Relaxed structures: MgCd2ZnSe4

Hydrostatic pressure was applied to MgCd2ZnSe4. The atoms and the lattice relaxed at each pressure.

MgCd2ZnSe4 (Pm), relaxed in optB88-vdW (VASP):
{"group": "Pm", "cell": {"a": 6.975, "b": 4.241, "c": 7.357, "beta": 90.02}, "sites": [["Cd", "1a", 0.4935, 0, 0.8298], ["Cd", "1b", 0.496, 0.5, 0.3372], ["Mg", "1a", 0.0021, 0, 0.1674], ["Se", "1a", 0.1104, 0, 0.8254], ["Se", "1a", 0.6332, 0, 0.1652], ["Se", "1b", 0.1133, 0.5, 0.3415], ["Se", "1b", 0.6456, 0.5, 0.6681], ["Zn", "1b", 0.0025, 0.5, 0.6654]]}

MgCd2ZnSe4 (Pm), at 0.5 GPa, relaxed in r2SCAN (our DFT code):
{"group": "Pm", "cell": {"a": 6.893, "b": 4.199, "c": 7.297, "beta": 90.05}, "sites": [["Cd", "1a", 0.4941, 0, 0.8288], ["Cd", "1b", 0.4968, 0.5, 0.3375], ["Mg", "1a", 0.0022, 0, 0.1673], ["Se", "1a", 0.1105, 0, 0.8241], ["Se", "1a", 0.6311, 0, 0.1645], ["Se", "1b", 0.1137, 0.5, 0.3439], ["Se", "1b", 0.6459, 0.5, 0.6678], ["Zn", "1b", 0.0023, 0.5, 0.6661]]}

MgCd2ZnSe4 (Pm), at 0.5 GPa, relaxed in PBEsol (our DFT code):
{"group": "Pm", "cell": {"a": 6.837, "b": 4.173, "c": 7.263, "beta": 90.05}, "sites": [["Cd", "1a", 0.494, 0, 0.8284], ["Cd", "1b", 0.4974, 0.5, 0.3377], ["Mg", "1a", 0.0033, 0, 0.1671], ["Se", "1a", 0.1105, 0, 0.8228], ["Se", "1a", 0.6292, 0, 0.1639], ["Se", "1b", 0.1146, 0.5, 0.3458], ["Se", "1b", 0.6452, 0.5, 0.6677], ["Zn", "1b", 0.0024, 0.5, 0.6666]]}

MgCd2ZnSe4 (Pm), at 0.5 GPa, relaxed in optB88-vdW (VASP):
{"group": "Pm", "cell": {"a": 6.955, "b": 4.225, "c": 7.332, "beta": 90.02}, "sites": [["Cd", "1a", 0.4931, 0, 0.8298], ["Cd", "1b", 0.4958, 0.5, 0.3372], ["Mg", "1a", 0.0023, 0, 0.1673], ["Se", "1a", 0.1102, 0, 0.8255], ["Se", "1a", 0.6335, 0, 0.1651], ["Se", "1b", 0.1132, 0.5, 0.3415], ["Se", "1b", 0.6458, 0.5, 0.6681], ["Zn", "1b", 0.0026, 0.5, 0.6655]]}

MgCd2ZnSe4 (Pm), at 0.5 GPa, relaxed in LDA (CP2K):
{"group": "Pm", "cell": {"a": 6.797, "b": 4.148, "c": 7.217, "beta": 90.05}, "sites": [["Cd", "1a", 0.4933, 0, 0.8283], ["Cd", "1b", 0.498, 0.5, 0.3376], ["Mg", "1a", 0.0052, 0, 0.1667], ["Se", "1a", 0.1101, 0, 0.8209], ["Se", "1a", 0.6289, 0, 0.1635], ["Se", "1b", 0.1151, 0.5, 0.3474], ["Se", "1b", 0.645, 0.5, 0.6681], ["Zn", "1b", 0.0009, 0.5, 0.6674]]}

MgCd2ZnSe4 (Pm), at 1 GPa, relaxed in r2SCAN (our DFT code):
{"group": "Pm", "cell": {"a": 6.875, "b": 4.185, "c": 7.275, "beta": 90.05}, "sites": [["Cd", "1a", 0.4938, 0, 0.8288], ["Cd", "1b", 0.4966, 0.5, 0.3375], ["Mg", "1a", 0.0024, 0, 0.1673], ["Se", "1a", 0.1103, 0, 0.8242], ["Se", "1a", 0.6314, 0, 0.1643], ["Se", "1b", 0.1136, 0.5, 0.344], ["Se", "1b", 0.6461, 0.5, 0.6678], ["Zn", "1b", 0.0024, 0.5, 0.6662]]}

MgCd2ZnSe4 (Pm), at 1 GPa, relaxed in PBEsol (our DFT code):
{"group": "Pm", "cell": {"a": 6.819, "b": 4.159, "c": 7.241, "beta": 90.05}, "sites": [["Cd", "1a", 0.4936, 0, 0.8284], ["Cd", "1b", 0.4973, 0.5, 0.3376], ["Mg", "1a", 0.0035, 0, 0.1671], ["Se", "1a", 0.1103, 0, 0.823], ["Se", "1a", 0.6295, 0, 0.1637], ["Se", "1b", 0.1145, 0.5, 0.3458], ["Se", "1b", 0.6453, 0.5, 0.6677], ["Zn", "1b", 0.0025, 0.5, 0.6667]]}

MgCd2ZnSe4 (Pm), at 1 GPa, relaxed in optB88-vdW (VASP):
{"group": "Pm", "cell": {"a": 6.936, "b": 4.211, "c": 7.308, "beta": 90.02}, "sites": [["Cd", "1a", 0.4927, 0, 0.8298], ["Cd", "1b", 0.4956, 0.5, 0.3372], ["Mg", "1a", 0.0025, 0, 0.1673], ["Se", "1a", 0.1101, 0, 0.8256], ["Se", "1a", 0.6338, 0, 0.1649], ["Se", "1b", 0.1132, 0.5, 0.3416], ["Se", "1b", 0.6459, 0.5, 0.6681], ["Zn", "1b", 0.0027, 0.5, 0.6657]]}

MgCd2ZnSe4 (Pm), at 1 GPa, relaxed in LDA (CP2K):
{"group": "Pm", "cell": {"a": 6.781, "b": 4.137, "c": 7.193, "beta": 90.08}, "sites": [["Cd", "1a", 0.4937, 0, 0.8308], ["Cd", "1b", 0.4971, 0.5, 0.34], ["Mg", "1a", 0.005, 0, 0.1632], ["Se", "1a", 0.1107, 0, 0.8189], ["Se", "1a", 0.6291, 0, 0.1661], ["Se", "1b", 0.1143, 0.5, 0.3453], ["Se", "1b", 0.6454, 0.5, 0.6702], ["Zn", "1b", 0.0011, 0.5, 0.6656]]}

MgCd2ZnSe4 (Pm), at 2 GPa, relaxed in r2SCAN (our DFT code):
{"group": "Pm", "cell": {"a": 6.841, "b": 4.159, "c": 7.233, "beta": 90.05}, "sites": [["Cd", "1a", 0.4931, 0, 0.8287], ["Cd", "1b", 0.4962, 0.5, 0.3374], ["Mg", "1a", 0.0027, 0, 0.1672], ["Se", "1a", 0.1101, 0, 0.8244], ["Se", "1a", 0.632, 0, 0.1641], ["Se", "1b", 0.1135, 0.5, 0.3441], ["Se", "1b", 0.6464, 0.5, 0.6677], ["Zn", "1b", 0.0025, 0.5, 0.6665]]}

MgCd2ZnSe4 (Pm), at 2 GPa, relaxed in PBEsol (our DFT code):
{"group": "Pm", "cell": {"a": 6.784, "b": 4.134, "c": 7.201, "beta": 90.04}, "sites": [["Cd", "1a", 0.493, 0, 0.8283], ["Cd", "1b", 0.4969, 0.5, 0.3374], ["Mg", "1a", 0.004, 0, 0.1671], ["Se", "1a", 0.11, 0, 0.8233], ["Se", "1a", 0.6302, 0, 0.1633], ["Se", "1b", 0.1143, 0.5, 0.346], ["Se", "1b", 0.6455, 0.5, 0.6675], ["Zn", "1b", 0.0026, 0.5, 0.6671]]}

MgCd2ZnSe4 (Pm), at 2 GPa, relaxed in optB88-vdW (VASP):
{"group": "Pm", "cell": {"a": 6.9, "b": 4.183, "c": 7.263, "beta": 90.02}, "sites": [["Cd", "1a", 0.492, 0, 0.8296], ["Cd", "1b", 0.4952, 0.5, 0.337], ["Mg", "1a", 0.0028, 0, 0.1673], ["Se", "1a", 0.1097, 0, 0.8258], ["Se", "1a", 0.6345, 0, 0.1646], ["Se", "1b", 0.113, 0.5, 0.3418], ["Se", "1b", 0.6463, 0.5, 0.6679], ["Zn", "1b", 0.0029, 0.5, 0.666]]}

MgCd2ZnSe4 (Pm), at 2 GPa, relaxed in LDA (CP2K):
{"group": "Pm", "cell": {"a": 6.749, "b": 4.114, "c": 7.153, "beta": 90.08}, "sites": [["Cd", "1a", 0.4933, 0, 0.8312], ["Cd", "1b", 0.4967, 0.5, 0.3403], ["Mg", "1a", 0.0052, 0, 0.1626], ["Se", "1a", 0.1106, 0, 0.8186], ["Se", "1a", 0.6298, 0, 0.1664], ["Se", "1b", 0.114, 0.5, 0.3448], ["Se", "1b", 0.6456, 0.5, 0.6706], ["Zn", "1b", 0.0013, 0.5, 0.6655]]}
